Relaxed structures: CaAu2SiS4

In CaAu2SiS4, a fraction x of the Au atoms was replaced by Ag. Every composition used one cell of 16 atoms with 4 of these sites, and the atoms and the lattice relaxed.

CaAu2SiS4 (I222), relaxed in r2SCAN (VASP):
{"group": "I222", "cell": {"a": 6.201, "b": 6.911, "c": 8.745}, "sites": [["Au", "4h", 0, 0.215, 0.5], ["Ca", "2a", 0, 0, 0], ["S", "8k", 0.1893, 0.3165, 0.8532], ["Si", "2d", 0, 0.5, 0]]}

CaAu2SiS4 (I222), relaxed in PBEsol (VASP):
{"group": "I222", "cell": {"a": 6.151, "b": 6.857, "c": 8.408}, "sites": [["Au", "4h", 0, 0.2138, 0.5], ["Ca", "2a", 0, 0, 0], ["S", "8k", 0.1903, 0.3151, 0.8458], ["Si", "2d", 0, 0.5, 0]]}

Ca2AgAu3Si2S8 (P2), unstable to distortion according to a learned potential, relaxed in PBEsol (VASP):
{"group": "P2", "cell": {"a": 6.26, "b": 6.886, "c": 8.111, "beta": 91.75}, "sites": [["Ag", "1c", 0.5, 0.7137, 0], ["Au", "1b", 0, 0.2078, 0.5], ["Au", "1b", 0, 0.7872, 0.5], ["Au", "1c", 0.5, 0.2928, 0], ["Ca", "1a", 0, 0.0014, 0], ["Ca", "1d", 0.5, 0.4989, 0.5], ["S", "2e", 0.1871, 0.3177, 0.8444], ["S", "2e", 0.1892, 0.685, 0.1604], ["S", "2e", 0.3036, 0.1819, 0.3433], ["S", "2e", 0.3149, 0.8139, 0.6579], ["Si", "1a", 0, 0.5038, 0], ["Si", "1d", 0.5, 0.9974, 0.5]]}

CaAgAuSiS4 (C2), relaxed in r2SCAN (VASP):
{"group": "C2", "cell": {"a": 9.729, "b": 7.01, "c": 6.528, "beta": 126.5}, "sites": [["Ag", "2b", 0, 0.7125, 0.5], ["Au", "2b", 0, 0.3005, 0.5], ["Ca", "2a", 0, 0.9989, 0], ["S", "4c", 0.1541, 0.3171, 0.3321], ["S", "4c", 0.1614, 0.6771, 0.9657], ["Si", "2a", 0, 0.4995, 0]]}

CaAgAuSiS4 (C2), relaxed in PBEsol (VASP):
{"group": "C2", "cell": {"a": 9.459, "b": 6.987, "c": 6.484, "beta": 127.39}, "sites": [["Ag", "2b", 0, 0.7119, 0.5], ["Au", "2b", 0, 0.3032, 0.5], ["Ca", "2a", 0, 0.9986, 0], ["S", "4c", 0.1619, 0.3164, 0.3398], ["S", "4c", 0.1686, 0.6774, 0.9704], ["Si", "2a", 0, 0.4987, 0]]}

Ca2Ag3AuSi2S8 (P2), unstable to distortion according to a learned potential, relaxed in PBEsol (VASP):
{"group": "P2", "cell": {"a": 6.704, "b": 7.086, "c": 6.977, "beta": 93.82}, "sites": [["Ag", "1b", 0, 0.1856, 0.5], ["Ag", "1b", 0, 0.773, 0.5], ["Ag", "1c", 0.5, 0.7335, 0], ["Au", "1c", 0.5, 0.3265, 0], ["Ca", "1a", 0, 0.9981, 0], ["Ca", "1d", 0.5, 0.4997, 0.5], ["S", "2e", 0.1784, 0.674, 0.1909], ["S", "2e", 0.1872, 0.3244, 0.8347], ["S", "2e", 0.3015, 0.1713, 0.3282], ["S", "2e", 0.3287, 0.8233, 0.681], ["Si", "1a", 0, 0.502, 0], ["Si", "1d", 0.5, 0.9958, 0.5]]}

CaAg2SiS4 (I222), relaxed in r2SCAN (VASP):
{"group": "I222", "cell": {"a": 6.802, "b": 7.01, "c": 7.119}, "sites": [["Ag", "4j", 0, 0.5, 0.2112], ["Ca", "2a", 0, 0, 0], ["S", "8k", 0.1803, 0.1762, 0.3276], ["Si", "2c", 0, 0, 0.5]]}

CaAg2SiS4 (I222), relaxed in PBEsol (VASP):
{"group": "I222", "cell": {"a": 6.726, "b": 6.833, "c": 7.092}, "sites": [["Ag", "4j", 0, 0.5, 0.2084], ["Ca", "2a", 0, 0, 0], ["S", "8k", 0.1829, 0.1818, 0.3274], ["Si", "2c", 0, 0, 0.5]]}
